Relaxed structures: InGaAs2

One point defect at a time was put into InGaAs2: As vacancy (site 2 of 2); In-on-As antisite (site 2 of 2). The perfect cell has 24 atoms. Its lattice was held, and the atoms relaxed.

InGaAs2 (C222), relaxed in r2SCAN (our DFT code):
{"group": "C222", "cell": {"a": 5.907, "b": 17.564, "c": 5.891}, "sites": [["As", "4k", 0.25, 0.25, 0.2793], ["As", "8l", 0.2286, 0.4165, 0.7547], ["Ga", "2b", 0, 0.5, 0], ["Ga", "4h", 0, 0.3351, 0.5], ["In", "2d", 0, 0, 0.5], ["In", "4g", 0, 0.1689, 0]]}

InGaAs2 (C222), relaxed in PBEsol (our DFT code):
{"group": "C222", "cell": {"a": 5.892, "b": 17.522, "c": 5.877}, "sites": [["As", "4k", 0.25, 0.25, 0.2795], ["As", "8l", 0.2291, 0.4166, 0.7548], ["Ga", "2b", 0, 0.5, 0], ["Ga", "4h", 0, 0.3353, 0.5], ["In", "2d", 0, 0, 0.5], ["In", "4g", 0, 0.1691, 0]]}

A neutral As vacancy (site 2 of 2) in InGaAs2 (C222), 24-atom cell, relaxed in r2SCAN (our DFT code):
23
Lattice="5.9069 0 5.8906 -5.9069 0 5.8906 2.9534 -8.7821 0" pbc="T T T"
As 1.358 -7.324 1.476
As 1.595 -1.458 1.476
Ga -0.226 -6.045 2.818
Ga 3.179 -2.737 2.818
In 0 0 3.034
As -1.347 -7.377 4.509
As 4.401 -7.172 4.543
As -1.447 -1.61 4.543
As 4.3 -1.405 4.509
In 2.587 -5.474 5.739
In 0.367 -3.309 5.739
Ga 5.796 -8.713 5.926
In -2.969 -5.792 5.903
In 5.922 -2.99 5.903
Ga -2.842 -0.069 5.926
As 1.356 -7.272 7.341
As 1.598 -1.51 7.341
As -1.419 -4.392 7.509
As 4.372 -4.39 7.509
In 0 0 8.797
Ga -0.051 -5.929 8.882
Ga 3.004 -2.853 8.882
As 1.477 -4.391 10.119

A neutral As vacancy (site 2 of 2) in InGaAs2 (C222), 24-atom cell, relaxed in PBEsol (our DFT code):
23
Lattice="5.8916 0 5.8773 -5.8916 0 5.8773 2.9458 -8.7609 0" pbc="T T T"
As 1.36 -7.3 1.481
As 1.586 -1.461 1.481
Ga -0.249 -6.045 2.816
Ga 3.195 -2.716 2.816
In 0 0 3.031
As -1.349 -7.374 4.521
As 4.381 -7.144 4.533
As -1.435 -1.617 4.533
As 4.295 -1.387 4.521
In 2.569 -5.456 5.701
In 0.377 -3.305 5.701
Ga 5.77 -8.676 5.924
In -2.964 -5.766 5.893
In 5.91 -2.995 5.893
Ga -2.824 -0.085 5.924
As 1.363 -7.25 7.317
As 1.583 -1.511 7.317
As -1.396 -4.374 7.48
As 4.342 -4.387 7.48
In 0 0 8.778
Ga -0.049 -5.919 8.857
Ga 2.995 -2.842 8.857
As 1.473 -4.38 10.088

A neutral As vacancy (site 2 of 2) in InGaAs2 (C222), 24-atom cell, relaxed in N12 (VASP):
23
Lattice="5.882 0 5.8679 -5.882 0 5.8679 2.941 -8.7516 0" pbc="T T T"
As 1.364 -7.301 1.469
As 1.577 -1.451 1.469
Ga -0.251 -6.049 2.782
Ga 3.192 -2.703 2.782
In 0 0 3.028
As -1.348 -7.352 4.498
As 4.386 -7.155 4.524
As -1.445 -1.597 4.524
As 4.289 -1.4 4.498
In 2.585 -5.474 5.718
In 0.356 -3.278 5.718
Ga 5.773 -8.682 5.908
In -2.956 -5.766 5.881
In 5.897 -2.986 5.881
Ga -2.832 -0.069 5.908
As 1.354 -7.25 7.316
As 1.587 -1.502 7.316
As -1.403 -4.383 7.476
As 4.344 -4.369 7.476
In 0 0 8.768
Ga -0.043 -5.913 8.854
Ga 2.984 -2.839 8.854
As 1.47 -4.376 10.087

A neutral In-on-As antisite (site 2 of 2) in InGaAs2 (C222), 24-atom cell, spin-polarized, relaxed in r2SCAN (our DFT code):
24
Lattice="5.9069 0 5.8906 -5.9069 0 5.8906 2.9534 -8.7821 0" pbc="T T T"
As 1.345 -7.376 1.393
As 1.609 -1.406 1.393
Ga -0.061 -6.026 2.861
Ga 3.015 -2.756 2.861
In 0 0 2.951
In 1.477 -4.391 4.142
As -1.391 -7.296 4.445
As 4.344 -1.487 4.445
As 4.547 -7.33 4.479
As -1.594 -1.452 4.479
Ga -0.005 -8.726 5.854
In -2.979 -5.803 5.892
In 5.932 -2.979 5.892
Ga 2.959 -0.056 5.854
In 2.966 -5.835 5.978
In -0.012 -2.947 5.978
As 1.335 -7.335 7.377
As 1.619 -1.447 7.377
As -1.507 -4.409 7.56
As 4.461 -4.373 7.56
Ga -0.018 -5.9 8.864
Ga 2.971 -2.882 8.864
In 0 0 8.861
As 1.477 -4.391 10.126

A neutral In-on-As antisite (site 2 of 2) in InGaAs2 (C222), 24-atom cell, spin-polarized, relaxed in PBEsol (our DFT code):
24
Lattice="5.8916 0 5.8773 -5.8916 0 5.8773 2.9458 -8.7609 0" pbc="T T T"
As 1.343 -7.356 1.395
As 1.603 -1.405 1.395
Ga -0.076 -6.016 2.851
Ga 3.022 -2.745 2.851
In 0 0 2.949
In 1.473 -4.38 4.117
As -1.395 -7.279 4.442
As 4.341 -1.482 4.442
As 4.528 -7.309 4.473
As -1.582 -1.452 4.473
Ga -0.001 -8.707 5.839
Ga 2.947 -0.054 5.839
In -2.977 -5.782 5.883
In 5.923 -2.979 5.883
In 2.952 -5.809 5.958
In -0.006 -2.952 5.958
As 1.332 -7.315 7.358
As 1.614 -1.446 7.358
As -1.499 -4.399 7.543
As 4.445 -4.362 7.543
Ga -0.02 -5.89 8.847
Ga 2.966 -2.871 8.847
In 0 0 8.832
As 1.473 -4.38 10.099

A neutral In-on-As antisite (site 2 of 2) in InGaAs2 (C222), 24-atom cell, spin-polarized, relaxed in N12 (VASP):
24
Lattice="5.882 0 5.8679 -5.882 0 5.8679 2.941 -8.7516 0" pbc="T T T"
As 1.345 -7.353 1.389
As 1.596 -1.399 1.389
Ga -0.077 -6.013 2.836
Ga 3.018 -2.739 2.836
In 0 0 2.943
In 1.47 -4.376 4.12
As -1.392 -7.27 4.43
As 4.333 -1.482 4.43
As 4.522 -7.303 4.46
As -1.581 -1.448 4.46
Ga -0.002 -8.696 5.826
Ga 2.943 -0.055 5.826
In -2.969 -5.782 5.872
In 5.91 -2.969 5.872
In 2.958 -5.819 5.963
In -0.017 -2.932 5.963
As 1.331 -7.312 7.351
As 1.61 -1.44 7.351
As -1.499 -4.397 7.528
As 4.44 -4.354 7.528
Ga -0.015 -5.88 8.834
Ga 2.956 -2.872 8.834
In 0 0 8.826
As 1.47 -4.376 10.095
